Relaxed structures: CuCrSe2

Hydrostatic pressure was applied to CuCrSe2. The atoms and the lattice relaxed at each pressure.

CuCrSe2 (R3m), spin-polarized, relaxed in r2SCAN+rVV10 (our DFT code):
{"group": "R3m", "cell": {"a": 3.703, "c": 19.02}, "sites": [["Cr", "3a", 0, 0, 0.8534], ["Cu", "3a", 0, 0, 0.9967], ["Se", "3a", 0, 0, 0.1182], ["Se", "3a", 0, 0, 0.5998]]}

CuCrSe2 (R3m), spin-polarized, relaxed in HSE06 (our DFT code):
{"group": "R3m", "cell": {"a": 3.72, "c": 19.32}, "sites": [["Cr", "3a", 0, 0, 0.8536], ["Cu", "3a", 0, 0, 0.998], ["Se", "3a", 0, 0, 0.1194], ["Se", "3a", 0, 0, 0.597]]}

CuCrSe2 (R3m), spin-polarized, relaxed in HSE12 (our DFT code):
{"group": "R3m", "cell": {"a": 3.717, "c": 19.364}, "sites": [["Cr", "3a", 0, 0, 0.8536], ["Cu", "3a", 0, 0, 0.9983], ["Se", "3a", 0, 0, 0.1195], ["Se", "3a", 0, 0, 0.5967]]}

CuCrSe2 (R3m), spin-polarized, relaxed in LDA (CP2K):
{"group": "R3m", "cell": {"a": 3.66, "c": 18.615}, "sites": [["Cr", "3a", 0, 0, 0.1462], ["Cu", "3a", 0, 0, 0.0045], ["Se", "3a", 0, 0, 0.4004], ["Se", "3a", 0, 0, 0.8809]]}

CuCrSe2 (R3m), at 5 GPa, spin-polarized, relaxed in r2SCAN (our DFT code):
{"group": "R3m", "cell": {"a": 3.645, "c": 18.868}, "sites": [["Cr", "3a", 0, 0, 0.1466], ["Cu", "3a", 0, 0, 0.003], ["Se", "3a", 0, 0, 0.4002], ["Se", "3a", 0, 0, 0.8822]]}

CuCrSe2 (R3m), at 5 GPa, spin-polarized, relaxed in PBEsol (our DFT code):
{"group": "R3m", "cell": {"a": 3.598, "c": 18.654}, "sites": [["Cr", "3a", 0, 0, 0.8538], ["Cu", "3a", 0, 0, 0.9966], ["Se", "3a", 0, 0, 0.1181], ["Se", "3a", 0, 0, 0.5994]]}

CuCrSe2 (R3m), at 5 GPa, spin-polarized, relaxed in r2SCAN+rVV10 (our DFT code):
{"group": "R3m", "cell": {"a": 3.626, "c": 18.839}, "sites": [["Cr", "3a", 0, 0, 0.1465], ["Cu", "3a", 0, 0, 0.0029], ["Se", "3a", 0, 0, 0.4001], ["Se", "3a", 0, 0, 0.8824]]}

CuCrSe2 (R3m), at 5 GPa, spin-polarized, relaxed in HSE06 (our DFT code):
{"group": "R3m", "cell": {"a": 3.639, "c": 19.091}, "sites": [["Cr", "3a", 0, 0, 0.1463], ["Cu", "3a", 0, 0, 0.0019], ["Se", "3a", 0, 0, 0.4024], ["Se", "3a", 0, 0, 0.8814]]}

CuCrSe2 (R3m), at 5 GPa, spin-polarized, relaxed in HSE12 (our DFT code):
{"group": "R3m", "cell": {"a": 3.637, "c": 19.123}, "sites": [["Cr", "3a", 0, 0, 0.8537], ["Cu", "3a", 0, 0, 0.9983], ["Se", "3a", 0, 0, 0.1186], ["Se", "3a", 0, 0, 0.5973]]}

CuCrSe2 (R3m), at 5 GPa, spin-polarized, relaxed in LDA (CP2K):
{"group": "R3m", "cell": {"a": 3.581, "c": 18.518}, "sites": [["Cr", "3a", 0, 0, 0.1461], ["Cu", "3a", 0, 0, 0.0038], ["Se", "3a", 0, 0, 0.4006], ["Se", "3a", 0, 0, 0.8816]]}

CuCrSe2 (R3m), at 10 GPa, spin-polarized, relaxed in r2SCAN (our DFT code):
{"group": "R3m", "cell": {"a": 3.58, "c": 18.728}, "sites": [["Cr", "3a", 0, 0, 0.8536], ["Cu", "3a", 0, 0, 0.9973], ["Se", "3a", 0, 0, 0.1172], ["Se", "3a", 0, 0, 0.5999]]}

CuCrSe2 (R3m), at 10 GPa, spin-polarized, relaxed in PBEsol (our DFT code):
{"group": "R3m", "cell": {"a": 3.518, "c": 18.62}, "sites": [["Cr", "3a", 0, 0, 0.854], ["Cu", "3a", 0, 0, 0.9973], ["Se", "3a", 0, 0, 0.1174], ["Se", "3a", 0, 0, 0.5993]]}

CuCrSe2 (R3m), at 10 GPa, spin-polarized, relaxed in r2SCAN+rVV10 (our DFT code):
{"group": "R3m", "cell": {"a": 3.563, "c": 18.71}, "sites": [["Cr", "3a", 0, 0, 0.1464], ["Cu", "3a", 0, 0, 0.0026], ["Se", "3a", 0, 0, 0.4], ["Se", "3a", 0, 0, 0.8829]]}

CuCrSe2 (R3m), at 10 GPa, spin-polarized, relaxed in HSE06 (our DFT code):
{"group": "R3m", "cell": {"a": 3.572, "c": 18.927}, "sites": [["Cr", "3a", 0, 0, 0.8538], ["Cu", "3a", 0, 0, 0.9983], ["Se", "3a", 0, 0, 0.118], ["Se", "3a", 0, 0, 0.598]]}

CuCrSe2 (R3m), at 10 GPa, spin-polarized, relaxed in HSE12 (our DFT code):
{"group": "R3m", "cell": {"a": 3.572, "c": 18.952}, "sites": [["Cr", "3a", 0, 0, 0.8538], ["Cu", "3a", 0, 0, 0.9985], ["Se", "3a", 0, 0, 0.118], ["Se", "3a", 0, 0, 0.5978]]}

CuCrSe2 (R3m), at 10 GPa, spin-polarized, relaxed in LDA (CP2K):
{"group": "R3m", "cell": {"a": 3.504, "c": 18.496}, "sites": [["Cr", "3a", 0, 0, 0.8542], ["Cu", "3a", 0, 0, 0.997], ["Se", "3a", 0, 0, 0.1177], ["Se", "3a", 0, 0, 0.5992]]}

CuCrSe2 (R3m), at 15 GPa, spin-polarized, relaxed in r2SCAN (our DFT code):
{"group": "R3m", "cell": {"a": 3.523, "c": 18.626}, "sites": [["Cr", "3a", 0, 0, 0.1464], ["Cu", "3a", 0, 0, 0.0024], ["Se", "3a", 0, 0, 0.4], ["Se", "3a", 0, 0, 0.8832]]}

CuCrSe2 (R3m), at 15 GPa, spin-polarized, relaxed in PBEsol (our DFT code):
{"group": "R3m", "cell": {"a": 3.442, "c": 18.639}, "sites": [["Cr", "3a", 0, 0, 0.8542], ["Cu", "3a", 0, 0, 0.9981], ["Se", "3a", 0, 0, 0.1166], ["Se", "3a", 0, 0, 0.5991]]}

CuCrSe2 (R3m), at 15 GPa, spin-polarized, relaxed in r2SCAN+rVV10 (our DFT code):
{"group": "R3m", "cell": {"a": 3.507, "c": 18.616}, "sites": [["Cr", "3a", 0, 0, 0.8537], ["Cu", "3a", 0, 0, 0.9977], ["Se", "3a", 0, 0, 0.1166], ["Se", "3a", 0, 0, 0.6]]}

CuCrSe2 (R3m), at 15 GPa, spin-polarized, relaxed in HSE06 (our DFT code):
{"group": "R3m", "cell": {"a": 3.515, "c": 18.807}, "sites": [["Cr", "3a", 0, 0, 0.1462], ["Cu", "3a", 0, 0, 0.0014], ["Se", "3a", 0, 0, 0.4018], ["Se", "3a", 0, 0, 0.8826]]}

CuCrSe2 (R3m), at 15 GPa, spin-polarized, relaxed in HSE12 (our DFT code):
{"group": "R3m", "cell": {"a": 3.516, "c": 18.824}, "sites": [["Cr", "3a", 0, 0, 0.8538], ["Cu", "3a", 0, 0, 0.9987], ["Se", "3a", 0, 0, 0.1175], ["Se", "3a", 0, 0, 0.598]]}

CuCrSe2 (R3m), at 15 GPa, spin-polarized, relaxed in LDA (CP2K):
{"group": "R3m", "cell": {"a": 3.43, "c": 18.52}, "sites": [["Cr", "3a", 0, 0, 0.8544], ["Cu", "3a", 0, 0, 0.9978], ["Se", "3a", 0, 0, 0.117], ["Se", "3a", 0, 0, 0.5989]]}
